Trigonal Rb3ErV2O8 from first principles

The starting structure is Materials Project mp-1209331.

VASP relaxed the atoms and the lattice in PBE+U, with PBE PAW potentials (O, V_pv, Rb_sv, Er_3), a 520 eV cutoff, Gaussian smearing of 0.05 eV, U = 3.25 eV on V d and 4×4×3 k-points along the computed cell's own vectors. r2SCAN was run once at that geometry, with no U, from the same starting spins. The spins are collinear and spin–orbit coupling is left out, so no moment has an orbital part. An atom's moment is the part within a sphere round it, so the atoms' moments needn't add up to the cell's.

Computing times, on virtual CPUs of a shared server
Method | k-points | Work | Runs | Total CPU time
PBE+U (VASP) | 4×4×3 | 1 cell of 14 atoms, relaxed | 5 | 2 h
r2SCAN (VASP) | 4×4×3 | 1 cell of 14 atoms, fixed geometry | 1 | 20 min
A total includes any relaxation, mostly from another method's geometry, and further runs for band edges, spin states, other properties or references, whose cells and meshes can differ.

The 4f electrons of Er are frozen in the core, as in Er³⁺, so no computed moment includes theirs. By Hund's rules the free ion has 9 μB, from spin and orbit together, and a crystal's field can lower that. The PBE+U formation energy is against the pure elements, each relaxed by the same method but with no U on V. It includes the fitted corrections of Wang et al. (2021) that the Materials Project uses: −0.687 eV for each O and −1.700 eV for each V. In a test on known compounds, such values lay typically 0.05 eV per atom from measured enthalpies, and over 0.18 in one case of ten. It doesn't show whether the crystal is stable against other compounds.

The crystal is trigonal (P-3m1). Its 14-atom cell in fractional coordinates:
a, b, c = 6.059, 6.059, 8.001 Å; α, β, γ = 90°, 90°, 120°
O 0.3333 0.6667 0.0517
O 0.6667 0.3333 0.9483
O 0.1743 0.8257 0.3358
O 0.8257 0.1743 0.6642
O 0.1743 0.3485 0.3358
O 0.8257 0.6515 0.6642
O 0.6515 0.8257 0.3358
O 0.3485 0.1743 0.6642
V 0.3333 0.6667 0.2623
V 0.6667 0.3333 0.7377
Rb 0.3333 0.6667 0.7061
Rb 0.6667 0.3333 0.2939
Rb 0 0 0
Er 0 0 0.5

Spin moments in μB, without the 4f electrons of Er, in the same order of atoms:
PBE+U: 0.00 0.00 0.00 0.00 0.00 0.00 0.00 0.00 0.00 0.00 0.00 0.00 0.00 0.00
r2SCAN: 0.00 0.00 0.00 0.00 0.00 0.00 0.00 0.00 0.00 0.00 0.00 0.00 0.00 0.00

Property | Method and value
Net spin moment of the 14-atom cell, without the 4f electrons of Er | PBE+U gives 0.00 μB, r2SCAN gives 0.00 μB
Formation energy | PBE+U gives −2.733 eV/atom
Volume | PBE+U gives 18.17 Å³ per atom

In PBE+U the state given has no atom with a moment of 0.1 μB or more, and a gap at the computed k-points. Its spins started with sizes of 3 μB on V. The crystal was first relaxed from a start with parallel spins, and two other patterns of signs were then tried at that geometry. Both ended with much the same moments as the first. An order that wasn't tried may lie lower. The relaxation kept the symmetry of the atoms and their starting spins. Any distortions of under 0.02 Å were then averaged out.